Relaxed structures: K2S

In K2S, one S atom in 8 was replaced by Cl or Bi. All runs used one cell of 24 atoms, in which the atoms and the lattice relaxed.

Cl substituting for S in K2S (Fm-3m), 1 in 8, relaxed in r2SCAN (VASP):
{"group": "Fm-3m", "cell": {"a": 14.963}, "sites": [["Cl", "4a", 0, 0, 0], ["K", "32f", 0.1233, 0.1233, 0.3767], ["K", "32f", 0.1302, 0.1302, 0.1302], ["S", "4b", 0, 0, 0.5], ["S", "24d", 0, 0.25, 0.25]]}

Cl substituting for S in K2S (Fm-3m), 1 in 8, relaxed in PBE (Quantum ESPRESSO):
{"group": "Fm-3m", "cell": {"a": 15.029}, "sites": [["Cl", "4a", 0, 0, 0], ["K", "32f", 0.1232, 0.1232, 0.3768], ["K", "32f", 0.1306, 0.1306, 0.1306], ["S", "4b", 0, 0, 0.5], ["S", "24d", 0, 0.25, 0.25]]}

Cl substituting for S in K2S (Fm-3m), 1 in 8, relaxed in PBEsol (SIESTA):
{"group": "Fm-3m", "cell": {"a": 14.838}, "sites": [["Cl", "4a", 0, 0, 0], ["K", "32f", 0.1233, 0.1233, 0.3767], ["K", "32f", 0.1305, 0.1305, 0.1305], ["S", "4b", 0, 0, 0.5], ["S", "24d", 0, 0.25, 0.25]]}

Bi substituting for S in K2S (Fm-3m), 1 in 8, spin-polarized, relaxed in r2SCAN (VASP):
{"group": "Fm-3m", "cell": {"a": 15.084}, "sites": [["Bi", "4a", 0, 0, 0], ["K", "32f", 0.1234, 0.1234, 0.3766], ["K", "32f", 0.1332, 0.1332, 0.1332], ["S", "4b", 0, 0, 0.5], ["S", "24d", 0, 0.25, 0.25]]}

Bi substituting for S in K2S (Fm-3m), 1 in 8, spin-polarized, relaxed in PBE (Quantum ESPRESSO):
{"group": "Fm-3m", "cell": {"a": 15.138}, "sites": [["Bi", "4a", 0, 0, 0], ["K", "32f", 0.1234, 0.1234, 0.3766], ["K", "32f", 0.133, 0.133, 0.133], ["S", "4b", 0, 0, 0.5], ["S", "24d", 0, 0.25, 0.25]]}

Bi substituting for S in K2S (Fm-3m), 1 in 8, spin-polarized, relaxed in PBEsol (SIESTA):
{"group": "Fm-3m", "cell": {"a": 14.949}, "sites": [["Bi", "4a", 0, 0, 0], ["K", "32f", 0.1233, 0.1233, 0.3767], ["K", "32f", 0.1331, 0.1331, 0.1331], ["S", "4b", 0, 0, 0.5], ["S", "24d", 0, 0.25, 0.25]]}
